Crystal record: HfTiSi (R3m)

HfTiSi was built from HfTiC (R3m; itself made from Ti2C by substitution) by replacing C by Si.

Method
Structure relaxed by PBEsol in a DFT program. Relaxed separately: the machine-learned potential PET-OMat-S.

Computing times, on virtual CPUs of a shared Intel Xeon (Granite Rapids) server
Method | k-points | One run
PBEsol | 12×12×12 | 1.8 min on 1 CPU
r2SCAN+D3(BJ) | 12×12×12 | 89 s on 1 CPU
PET-OMat-S | n/a | under 1 s on 1 CPU
One run is the wall time to compute the 3-atom cell from scratch, at fixed geometry with those k-points, plus any analysis of its bands, orbitals and charges, which differs between methods.

A machine-learned potential finds that this structure, once disturbed, distorts and gains at least 375 meV per atom. The density of states is a broadened average over interpolated bands, and can be 20% or more from the value at the Fermi level itself. The Fermi velocity is from interpolated bands, which at times puts it 10 to 20% too low.

Structure
data_HfTiSi
_symmetry_space_group_name_H-M 'R3m'
_symmetry_Int_Tables_number 160
_cell_length_a 3.62
_cell_length_b 3.62
_cell_length_c 14.726
_cell_angle_alpha 90
_cell_angle_beta 90
_cell_angle_gamma 120
loop_
_atom_site_label
_atom_site_fract_x
_atom_site_fract_y
_atom_site_fract_z
Si1 0 0 0.4936
Ti1 0 0 0.7414
Hf1 0 0 0.265

Properties
Property | Method and value
Formation energy (eV/atom) | PBEsol gives −0.235, PET-OMat-S gives −0.183
Volume per atom (Å³) | PBEsol gives 18.57, PET-OMat-S gives 19.27
Density of states at E_F (states/eV per atom) | PBEsol gives 0.43
Mean Fermi velocity (10⁵ m/s) | PBEsol gives 2.5

It has no band gap in PBEsol, and the states at the Fermi level are mainly Ti d and Hf d.

Stability
At 0 K, PET-OMat-S finds almost no stiffness against one strain.